Computed properties of LaFe2In2B (P4/mmm)

This crystal was modelled from LaCo2Ga2B (P4/mmm) by replacing Ga by In, then replacing Co by Fe.

The DFT code relaxed the cell in r2SCAN, with the DFT code's soft PAW datasets, plane waves to 500 eV, Gaussian smearing of 0.1 eV. A copy was also relaxed with the hybrid HSE06, PBEsol and the machine-learned potential PET-OMat-S.

Computing times, on virtual CPUs of a shared Intel Xeon server
Method | k-points | One run
r2SCAN | 10×10×7 | 93 s on 1 CPU
PBEsol | 10×10×7 | 2.7 min on 1 CPU
r2SCAN (second run) | 10×10×7 | 69 s on 1 CPU
HSE06 | 8×8×6 | 3.4 min on 4 CPUs
PET-OMat-S | n/a | under 1 s on 1 CPU
PBEsol+DMFT (w2dynamics) | 10×10×8 | not given
One run is the wall time to compute the 6-atom cell from scratch, at fixed geometry with those k-points, plus any analysis of its bands, orbitals and charges, which differs between methods. DMFT's k-points and times are for primitive cells, which can have fewer atoms, and one run covers its bands and all the iterations of its loop.

The properties listed below are for a state with no moment on Fe. HSE06 tends to make a metal's bands too wide and its moments too large, so a GGA is often nearer to measurement. The density of states is a broadened average over interpolated bands, and can be 20% or more from the value at the Fermi level itself.

The crystal is tetragonal (P4/mmm). Its primitive cell in extended XYZ format, in Å:
6
Lattice="4.109 0 0 0 0 -4.109 0 6.0956 0" pbc="T T T"
B 0 3.048 0
Fe 0 3.048 -2.055
Fe 2.055 3.048 0
In 2.055 1.481 -2.055
In 2.055 4.615 -2.055
La 0 0 0

Property | r2SCAN | HSE06 | PBEsol | PET-OMat-S
Formation energy (eV/atom) | −0.011 | 0.261 | −0.180 | −0.135
Volume per atom (Å³) | 17.15 | 16.98 | 16.71 | 17.60
Bulk modulus (GPa) | n/a | n/a | 125 | 89
Density of states at E_F (states/eV per atom) | 0.59 | 0.12 | 0.72 | n/a
Shear modulus (GPa) | n/a | n/a | 85 | 66
Debye temperature from elasticity (K) | n/a | n/a | 416 | 370
Highest phonon at Γ (cm⁻¹) | 491 | 498 | 516 | 459

It has no band gap in r2SCAN, and the states at the Fermi level are mainly Fe d. It has none in HSE06 either. Dynamical mean-field theory (PBEsol+DMFT in w2dynamics; U = 6.6 eV and J = 0.82 eV on Fe d; no 4f states) describes the paramagnet at 600 K. Such results depend on U and J. The paramagnet is a Fermi liquid. It has a mass enhancement of 2.0 and unscreened d moments of up to 0.8 μB.

At 0 K, r2SCAN finds no imaginary vibration at the zone centre.